Relaxed structures: FeZn2Al6

In FeZn2Al6, one Zn atom in 12 was replaced by Li, Mg or Cd. All runs used one cell of 54 atoms, in which the atoms and the lattice relaxed.

FeZn2Al6 (P31m), relaxed in r2SCAN:
{"group": "P31m", "cell": {"a": 7.085, "c": 3.021}, "sites": [["Al", "3c", 0, 0.3637, 0.9999], ["Al", "3c", 0, 0.7322, 0.5001], ["Fe", "1a", 0, 0, 0.0002], ["Zn", "2b", "1/3", "2/3", 0.5]]}

FeZn2Al6 (P31m), relaxed in PBEsol:
{"group": "P31m", "cell": {"a": 7.06, "c": 3.061}, "sites": [["Al", "3c", 0, 0.2667, 0.4999], ["Al", "3c", 0, 0.6353, 0.0001], ["Fe", "1a", 0, 0, 0.9998], ["Zn", "2b", "1/3", "2/3", 0.5]]}

FeZn2Al6 (P31m), relaxed in HSEsol:
{"group": "P31m", "cell": {"a": 7.074, "c": 3.022}, "sites": [["Al", "3c", 0, 0.2624, 0.4999], ["Al", "3c", 0, 0.6365, 0.0002], ["Fe", "1a", 0, 0, 0.9999], ["Zn", "2b", "1/3", "2/3", 0.5001]]}

FeZn2Al6 (P31m), relaxed in HSE06:
{"group": "P31m", "cell": {"a": 7.128, "c": 3.045}, "sites": [["Al", "3c", 0, 0.3626, 0.9998], ["Al", "3c", 0, 0.7379, 0.5002], ["Fe", "1a", 0, 0, 0.0001], ["Zn", "2b", "1/3", "2/3", 0.4999]]}

Li substituting for Zn in FeZn2Al6 (P31m), 1 in 12, relaxed in r2SCAN:
{"group": "R3", "cell": {"a": 12.304, "c": 18.023}, "sites": [["Al", "9b", 0.0906, 0.2109, 0.0001], ["Al", "9b", 0.0907, 0.2112, 0.4995], ["Al", "9b", 0.091, 0.2133, 0.3323], ["Al", "9b", 0.091, 0.2134, 0.1679], ["Al", "9b", 0.091, 0.2125, 0.6669], ["Al", "9b", 0.0913, 0.2122, 0.8335], ["Al", "9b", 0.1783, 0.7561, 0.5832], ["Al", "9b", 0.1783, 0.7569, 0.9168], ["Al", "9b", 0.1788, 0.756, 0.0829], ["Al", "9b", 0.1789, 0.7563, 0.4164], ["Al", "9b", 0.179, 0.755, 0.25], ["Al", "9b", 0.1796, 0.7561, 0.7507], ["Fe", "9b", 0.0002, 0.6661, 0.1663], ["Fe", "9b", 0.0012, 0.6676, 0.6669], ["Li", "3a", 0, 0, 0.2501], ["Zn", "3a", 0, 0, 0.0864], ["Zn", "3a", 0, 0, 0.4136], ["Zn", "3a", 0, 0, 0.5832], ["Zn", "3a", 0, 0, 0.7502], ["Zn", "3a", 0, 0, 0.9164], ["Zn", "9b", 0, 0.3337, 0.75], ["Zn", "9b", 0.0002, 0.3355, 0.2499]]}

Li substituting for Zn in FeZn2Al6 (P31m), 1 in 12, relaxed in PBEsol:
{"group": "R3", "cell": {"a": 12.262, "c": 18.254}, "sites": [["Al", "9b", 0.0897, 0.2105, 0.4994], ["Al", "9b", 0.0898, 0.2103, 0.0003], ["Al", "9b", 0.0903, 0.2121, 0.667], ["Al", "9b", 0.0904, 0.2131, 0.3321], ["Al", "9b", 0.0905, 0.2119, 0.8334], ["Al", "9b", 0.0906, 0.2131, 0.168], ["Al", "9b", 0.1775, 0.7565, 0.9169], ["Al", "9b", 0.1777, 0.7557, 0.5832], ["Al", "9b", 0.178, 0.7556, 0.0829], ["Al", "9b", 0.1783, 0.7545, 0.25], ["Al", "9b", 0.1783, 0.7561, 0.4165], ["Al", "9b", 0.1789, 0.7558, 0.7506], ["Fe", "9b", 0.0001, 0.6659, 0.1663], ["Fe", "9b", 0.0013, 0.6678, 0.667], ["Li", "3a", 0, 0, 0.2501], ["Zn", "3a", 0, 0, 0.0868], ["Zn", "3a", 0, 0, 0.4131], ["Zn", "3a", 0, 0, 0.5835], ["Zn", "3a", 0, 0, 0.7502], ["Zn", "3a", 0, 0, 0.9163], ["Zn", "9b", 0, 0.3339, 0.75], ["Zn", "9b", 0.0002, 0.3352, 0.2499]]}

Li substituting for Zn in FeZn2Al6 (P31m), 1 in 12, relaxed in HSEsol:
{"group": "R3", "cell": {"a": 12.287, "c": 18.018}, "sites": [["Al", "9b", 0.0908, 0.2127, 0.1681], ["Al", "9b", 0.0909, 0.2128, 0.3322], ["Al", "9b", 0.0909, 0.2113, 0.9999], ["Al", "9b", 0.091, 0.2114, 0.4997], ["Al", "9b", 0.0914, 0.2124, 0.6668], ["Al", "9b", 0.0918, 0.2127, 0.8336], ["Al", "9b", 0.1746, 0.7543, 0.5832], ["Al", "9b", 0.1749, 0.7545, 0.4164], ["Al", "9b", 0.175, 0.7544, 0.0831], ["Al", "9b", 0.1751, 0.7549, 0.9168], ["Al", "9b", 0.1752, 0.7533, 0.25], ["Al", "9b", 0.1759, 0.7542, 0.7504], ["Fe", "9b", 0.0001, 0.6663, 0.1664], ["Fe", "9b", 0.001, 0.6674, 0.6669], ["Li", "3a", 0, 0, 0.2503], ["Zn", "3a", 0, 0, 0.0856], ["Zn", "3a", 0, 0, 0.4144], ["Zn", "3a", 0, 0, 0.5833], ["Zn", "3a", 0, 0, 0.7503], ["Zn", "3a", 0, 0, 0.9161], ["Zn", "9b", 0, 0.3336, 0.75], ["Zn", "9b", 0.0003, 0.3356, 0.2498]]}

Li substituting for Zn in FeZn2Al6 (P31m), 1 in 12, relaxed in HSE06:
{"group": "R3", "cell": {"a": 12.383, "c": 18.145}, "sites": [["Al", "9b", 0.0912, 0.2127, 0.5016], ["Al", "9b", 0.0914, 0.2127, 0.6654], ["Al", "9b", 0.0915, 0.2116, 0.3332], ["Al", "9b", 0.0916, 0.2117, 0.833], ["Al", "9b", 0.092, 0.2127, 0.0002], ["Al", "9b", 0.0925, 0.2131, 0.1669], ["Al", "9b", 0.1744, 0.7542, 0.9165], ["Al", "9b", 0.1746, 0.7545, 0.7497], ["Al", "9b", 0.1748, 0.7544, 0.4165], ["Al", "9b", 0.1749, 0.7533, 0.5834], ["Al", "9b", 0.175, 0.7548, 0.2501], ["Al", "9b", 0.1757, 0.7541, 0.0838], ["Fe", "9b", 0.0001, 0.6663, 0.4997], ["Fe", "9b", 0.0011, 0.6673, 0.0002], ["Li", "3a", 0, 0, 0.5836], ["Zn", "3a", 0, 0, 0.0837], ["Zn", "3a", 0, 0, 0.2494], ["Zn", "3a", 0, 0, 0.419], ["Zn", "3a", 0, 0, 0.7476], ["Zn", "3a", 0, 0, 0.9166], ["Zn", "9b", 0.0003, 0.3333, 0.4167], ["Zn", "9b", 0.0003, 0.3356, 0.5832]]}

Mg substituting for Zn in FeZn2Al6 (P31m), 1 in 12, relaxed in r2SCAN:
{"group": "R3", "cell": {"a": 12.334, "c": 18.135}, "sites": [["Al", "9b", 0.0895, 0.2117, 0.4993], ["Al", "9b", 0.0896, 0.2126, 0.6668], ["Al", "9b", 0.0902, 0.2101, 0.8337], ["Al", "9b", 0.0911, 0.2099, 0.001], ["Al", "9b", 0.0939, 0.2199, 0.3337], ["Al", "9b", 0.0955, 0.2198, 0.1658], ["Al", "9b", 0.17, 0.7556, 0.917], ["Al", "9b", 0.178, 0.7538, 0.0816], ["Al", "9b", 0.1789, 0.7569, 0.7515], ["Al", "9b", 0.179, 0.7534, 0.2497], ["Al", "9b", 0.1793, 0.757, 0.5834], ["Al", "9b", 0.1809, 0.7562, 0.4168], ["Fe", "9b", 0.0004, 0.6635, 0.1659], ["Fe", "9b", 0.0019, 0.6641, 0.3341], ["Mg", "3a", 0, 0, 0.2498], ["Zn", "3a", 0, 0, 0.0871], ["Zn", "3a", 0, 0, 0.413], ["Zn", "3a", 0, 0, 0.5824], ["Zn", "3a", 0, 0, 0.7495], ["Zn", "3a", 0, 0, 0.9184], ["Zn", "9b", 0.0005, 0.3344, 0.5829], ["Zn", "9b", 0.0006, 0.3345, 0.7502]]}

Mg substituting for Zn in FeZn2Al6 (P31m), 1 in 12, relaxed in PBEsol:
{"group": "R3", "cell": {"a": 12.29, "c": 18.376}, "sites": [["Al", "9b", 0.0888, 0.2109, 0.4991], ["Al", "9b", 0.0891, 0.2125, 0.6669], ["Al", "9b", 0.0894, 0.2097, 0.8335], ["Al", "9b", 0.0903, 0.2093, 0.0012], ["Al", "9b", 0.0934, 0.2203, 0.3337], ["Al", "9b", 0.0951, 0.22, 0.1657], ["Al", "9b", 0.169, 0.7554, 0.917], ["Al", "9b", 0.1775, 0.7536, 0.0815], ["Al", "9b", 0.1782, 0.7529, 0.2497], ["Al", "9b", 0.1784, 0.7567, 0.7515], ["Al", "9b", 0.1785, 0.7565, 0.5834], ["Al", "9b", 0.1803, 0.7558, 0.4169], ["Fe", "9b", 0.0005, 0.6635, 0.1657], ["Fe", "9b", 0.0018, 0.6641, 0.3343], ["Mg", "3a", 0, 0, 0.2498], ["Zn", "3a", 0, 0, 0.0874], ["Zn", "3a", 0, 0, 0.4126], ["Zn", "3a", 0, 0, 0.5828], ["Zn", "3a", 0, 0, 0.7493], ["Zn", "3a", 0, 0, 0.9184], ["Zn", "9b", 0.0004, 0.3344, 0.5828], ["Zn", "9b", 0.0005, 0.3344, 0.7503]]}

Mg substituting for Zn in FeZn2Al6 (P31m), 1 in 12, relaxed in HSEsol:
{"group": "R3", "cell": {"a": 12.311, "c": 18.155}, "sites": [["Al", "9b", 0.0897, 0.212, 0.4993], ["Al", "9b", 0.0898, 0.2125, 0.6667], ["Al", "9b", 0.0905, 0.2105, 0.8339], ["Al", "9b", 0.0914, 0.2103, 0.0008], ["Al", "9b", 0.0937, 0.2198, 0.3336], ["Al", "9b", 0.0951, 0.2196, 0.1658], ["Al", "9b", 0.1672, 0.7536, 0.9169], ["Al", "9b", 0.1743, 0.7521, 0.0818], ["Al", "9b", 0.1749, 0.7549, 0.7513], ["Al", "9b", 0.1756, 0.7553, 0.5834], ["Al", "9b", 0.1756, 0.7518, 0.2497], ["Al", "9b", 0.1769, 0.7542, 0.4169], ["Fe", "9b", 0.0005, 0.6639, 0.166], ["Fe", "9b", 0.0018, 0.6646, 0.3339], ["Mg", "3a", 0, 0, 0.2498], ["Zn", "3a", 0, 0, 0.0865], ["Zn", "3a", 0, 0, 0.4139], ["Zn", "3a", 0, 0, 0.5825], ["Zn", "3a", 0, 0, 0.75], ["Zn", "3a", 0, 0, 0.9182], ["Zn", "9b", 0.0002, 0.3326, 0.0834], ["Zn", "9b", 0.0004, 0.3327, 0.9163]]}

Mg substituting for Zn in FeZn2Al6 (P31m), 1 in 12, relaxed in HSE06:
{"group": "R3", "cell": {"a": 12.405, "c": 18.291}, "sites": [["Al", "9b", 0.0902, 0.2123, 0.4993], ["Al", "9b", 0.0903, 0.2127, 0.6667], ["Al", "9b", 0.0911, 0.211, 0.8339], ["Al", "9b", 0.092, 0.2105, 0.0008], ["Al", "9b", 0.0943, 0.2197, 0.3335], ["Al", "9b", 0.0958, 0.2195, 0.1659], ["Al", "9b", 0.1669, 0.7533, 0.917], ["Al", "9b", 0.1739, 0.752, 0.0819], ["Al", "9b", 0.1747, 0.7549, 0.7512], ["Al", "9b", 0.1753, 0.7517, 0.2496], ["Al", "9b", 0.1755, 0.7553, 0.5834], ["Al", "9b", 0.1767, 0.7542, 0.4168], ["Fe", "9b", 0.0004, 0.6637, 0.166], ["Fe", "9b", 0.0019, 0.6645, 0.3339], ["Mg", "3a", 0, 0, 0.2497], ["Zn", "3a", 0, 0, 0.0865], ["Zn", "3a", 0, 0, 0.4138], ["Zn", "3a", 0, 0, 0.5824], ["Zn", "3a", 0, 0, 0.7501], ["Zn", "3a", 0, 0, 0.9182], ["Zn", "9b", 0.0004, 0.3326, 0.0833], ["Zn", "9b", 0.0004, 0.3344, 0.583]]}

Cd substituting for Zn in FeZn2Al6 (P31m), 1 in 12, relaxed in r2SCAN:
{"group": "R3", "cell": {"a": 12.316, "c": 18.194}, "sites": [["Al", "9b", 0.09, 0.2104, 0.8335], ["Al", "9b", 0.0905, 0.2126, 0.5], ["Al", "9b", 0.0905, 0.2126, 0.6667], ["Al", "9b", 0.0911, 0.2111, 0.0007], ["Al", "9b", 0.0934, 0.2191, 0.3347], ["Al", "9b", 0.0949, 0.2192, 0.1647], ["Al", "9b", 0.1719, 0.7562, 0.9167], ["Al", "9b", 0.1777, 0.756, 0.7505], ["Al", "9b", 0.1781, 0.7538, 0.0821], ["Al", "9b", 0.1785, 0.7561, 0.5835], ["Al", "9b", 0.1792, 0.7549, 0.2498], ["Al", "9b", 0.18, 0.7555, 0.4173], ["Cd", "3a", 0, 0, 0.2492], ["Fe", "9b", 0.0005, 0.669, 0.6671], ["Fe", "9b", 0.0006, 0.6652, 0.1662], ["Zn", "3a", 0, 0, 0.0832], ["Zn", "3a", 0, 0, 0.4169], ["Zn", "3a", 0, 0, 0.5832], ["Zn", "3a", 0, 0, 0.7494], ["Zn", "3a", 0, 0, 0.9179], ["Zn", "9b", 0.0003, 0.3326, 0.9165], ["Zn", "9b", 0.0006, 0.3339, 0.7501]]}

Cd substituting for Zn in FeZn2Al6 (P31m), 1 in 12, relaxed in PBEsol:
{"group": "R3", "cell": {"a": 12.27, "c": 18.429}, "sites": [["Al", "9b", 0.0893, 0.2101, 0.1667], ["Al", "9b", 0.0897, 0.2121, 0.8332], ["Al", "9b", 0.0898, 0.2123, 0], ["Al", "9b", 0.0904, 0.2106, 0.3342], ["Al", "9b", 0.0927, 0.2187, 0.6679], ["Al", "9b", 0.0941, 0.219, 0.498], ["Al", "9b", 0.1711, 0.7558, 0.25], ["Al", "9b", 0.1772, 0.7558, 0.084], ["Al", "9b", 0.1775, 0.7535, 0.4154], ["Al", "9b", 0.1778, 0.7558, 0.9169], ["Al", "9b", 0.1782, 0.7544, 0.5831], ["Al", "9b", 0.1793, 0.7552, 0.7506], ["Cd", "3a", 0, 0, 0.5826], ["Fe", "9b", 0.0005, 0.6651, 0.4994], ["Fe", "9b", 0.0007, 0.669, 0.0006], ["Zn", "3a", 0, 0, 0.0827], ["Zn", "3a", 0, 0, 0.2511], ["Zn", "3a", 0, 0, 0.4172], ["Zn", "3a", 0, 0, 0.7497], ["Zn", "3a", 0, 0, 0.9165], ["Zn", "9b", 0, 0.3329, 0.4167], ["Zn", "9b", 0.0004, 0.3328, 0.2499]]}

Cd substituting for Zn in FeZn2Al6 (P31m), 1 in 12, relaxed in HSEsol:
{"group": "R3", "cell": {"a": 12.294, "c": 18.189}, "sites": [["Al", "9b", 0.0902, 0.2107, 0.167], ["Al", "9b", 0.0905, 0.2126, 0.8333], ["Al", "9b", 0.0906, 0.2126, 0], ["Al", "9b", 0.0914, 0.2113, 0.334], ["Al", "9b", 0.0932, 0.2187, 0.6677], ["Al", "9b", 0.0947, 0.2188, 0.4982], ["Al", "9b", 0.1692, 0.7543, 0.2499], ["Al", "9b", 0.1738, 0.7541, 0.0838], ["Al", "9b", 0.1743, 0.7519, 0.4156], ["Al", "9b", 0.1752, 0.7546, 0.9169], ["Al", "9b", 0.1758, 0.7533, 0.5831], ["Al", "9b", 0.1762, 0.7537, 0.7506], ["Cd", "3a", 0, 0, 0.5825], ["Fe", "9b", 0.0003, 0.6687, 0.0002], ["Fe", "9b", 0.0006, 0.6653, 0.4997], ["Zn", "3a", 0, 0, 0.0831], ["Zn", "3a", 0, 0, 0.2512], ["Zn", "3a", 0, 0, 0.4165], ["Zn", "3a", 0, 0, 0.75], ["Zn", "3a", 0, 0, 0.9166], ["Zn", "9b", 0.0001, 0.3326, 0.2498], ["Zn", "9b", 0.0006, 0.3339, 0.0835]]}

Cd substituting for Zn in FeZn2Al6 (P31m), 1 in 12, relaxed in HSE06:
{"group": "R3", "cell": {"a": 12.389, "c": 18.33}, "sites": [["Al", "9b", 0.0908, 0.211, 0.8337], ["Al", "9b", 0.091, 0.2128, 0.5], ["Al", "9b", 0.0911, 0.2129, 0.6667], ["Al", "9b", 0.092, 0.2115, 0.0007], ["Al", "9b", 0.0938, 0.219, 0.3344], ["Al", "9b", 0.0955, 0.2192, 0.1648], ["Al", "9b", 0.1687, 0.7541, 0.9167], ["Al", "9b", 0.1736, 0.754, 0.7504], ["Al", "9b", 0.1741, 0.7517, 0.0822], ["Al", "9b", 0.175, 0.7546, 0.5835], ["Al", "9b", 0.1756, 0.7532, 0.2498], ["Al", "9b", 0.176, 0.7537, 0.4172], ["Cd", "3a", 0, 0, 0.2491], ["Fe", "9b", 0.0003, 0.6688, 0.6669], ["Fe", "9b", 0.0006, 0.6652, 0.1663], ["Zn", "3a", 0, 0, 0.0833], ["Zn", "3a", 0, 0, 0.4166], ["Zn", "3a", 0, 0, 0.5832], ["Zn", "3a", 0, 0, 0.7498], ["Zn", "3a", 0, 0, 0.9179], ["Zn", "9b", 0, 0.3327, 0.0835], ["Zn", "9b", 0.0003, 0.3327, 0.9165]]}
